Crystal record: La2Pt2Pd4B (I4/mmm)

The starting structure is a calculated one from the Alexandria database (agm004567054).

How was it computed?
r2SCAN: meta-GGA DFT (VASP), gave the structure
PBEsol: plane-wave DFT (VASP), relaxed for itself
PET-MAD-S 1.6: machine-learned potential, relaxed for itself

Computing times, on virtual CPUs of a shared AMD EPYC server
Method | k-points | One run
r2SCAN (VASP) | 8×8×8 | not given
r2SCAN (GPAW) | 8×8×8 | 34 min on 8 CPUs
PBEsol (VASP) | 8×8×8 | not given
OFR2 (VASP) | 8×8×8 | not given
TPSS (VASP) | 8×8×8 | not given
PET-MAD-S 1.6 | n/a | under 1 s on 1 CPU
One run is the wall time to compute the 9-atom cell from scratch, at fixed geometry with those k-points, plus any analysis of its bands, orbitals and charges, which differs between methods.

The density of states is a broadened average over interpolated bands, and can be 20% or more from the value at the Fermi level itself.

What does the calculation predict?
Property | Method and value
Formation energy (eV/atom) | r2SCAN gives −0.871, PBEsol gives −0.815, PET-MAD-S 1.6 gives −0.881
Volume per atom (Å³) | r2SCAN gives 17.55, PBEsol gives 16.96, PET-MAD-S 1.6 gives 17.51
Bulk modulus (GPa) | PET-MAD-S 1.6 gives 130
Density of states at E_F (states/eV per atom) | r2SCAN gives 0.42, PBEsol gives 0.44

It has no band gap in r2SCAN.

What is known of its stability?
At 0 K, PET-MAD-S 1.6 finds no imaginary vibration in a supercell of 72 atoms.

Where are the atoms?
The crystal is tetragonal (I4/mmm). Its primitive cell in extended XYZ format, in Å:
9
Lattice="-3.0343 3.0343 4.2893 3.0343 -3.0343 4.2893 3.0343 3.0343 -4.2893" pbc="T T T"
B 0 0 0
Pd 1.589 1.589 0
Pd 1.445 1.445 4.289
Pd 1.445 -1.445 4.289
Pd -1.445 1.445 4.289
La 0 3.034 2.145
La 3.034 0 2.145
Pt 0 0 2.109
Pt 0 0 6.47